Trigonal Ta4Si2CN from first principles

This crystal was derived from Ta4Al2CN (P-3m1) by replacing Al by Si.

The geometry is from r2SCAN (our DFT code, 500 eV cutoff) under symmetry constraints. Values from PBEsol (our DFT code) follow a separate relaxation.

Computing times, on virtual CPUs of a shared AMD EPYC server
Method | k-points | One run
r2SCAN (our DFT code) | 13×13×3 | 43 s on 1 CPU
PBEsol (our DFT code) | 13×13×3 | 22 s on 1 CPU
TPSS (VASP) | 13×13×3 | not given
HSE06 (our DFT code) | 11×11×3 | 51 s on 4 CPUs
One run is the wall time to compute the 8-atom cell from scratch, at fixed geometry with those k-points, plus any analysis of its bands, orbitals and charges, which differs between methods.

The cell's proportions changed by 23% as it relaxed. The formation energy's elemental references include diamond-cubic C. The resistivity is only the part that phonons cause in a perfect, ordered crystal, by the Boltzmann equation with harmonic phonons and no thermal expansion. In tests, half of 74 compounds measured 1.1 to 2 times r2SCAN's value, or 1.2 to 2.1 times PBEsol's, in part from their defects. A quarter measured more, carbides often several times as much, and a few about a third less than was computed. Spin-orbit coupling is left out, and can matter with Ta: in tests with Ta, W, Re, Ir and Pt, leaving it out put the resistivity 4 to 36% low. The mean over directions is the inverse of the mean conductivity, and is near a polycrystal's value.

{"space_group": "P-3m1 (No. 164)", "abc_angstrom": [3.23, 3.23, 12.057], "angles": [90, 90, 120], "sites": [["C", "1a", 0, 0, 0], ["N", "1b", 0, 0, 0.5], ["Si", "2d", 0.6667, 0.3333, 0.2523], ["Ta", "2d", 0.3333, 0.6667, 0.0981], ["Ta", "2d", 0.3333, 0.6667, 0.4044]]}

Property | r2SCAN | PBEsol
Formation energy (eV/atom) | −0.609 | −0.661
Volume per atom (Å³) | 13.62 | 13.42
Resistivity from phonons at 300 K (mean over directions), in μΩ cm | 35.1 | 29.1
Bulk modulus (GPa) | n/a | 241

It has no band gap in r2SCAN, and the states at the Fermi level are mainly Ta d. It has none in HSE06 either. The machine-learned potential PET-OMat-S has no result, as it relaxes the crystal to another structure.

At 0 K, r2SCAN finds no imaginary vibration in a supercell of 400 atoms.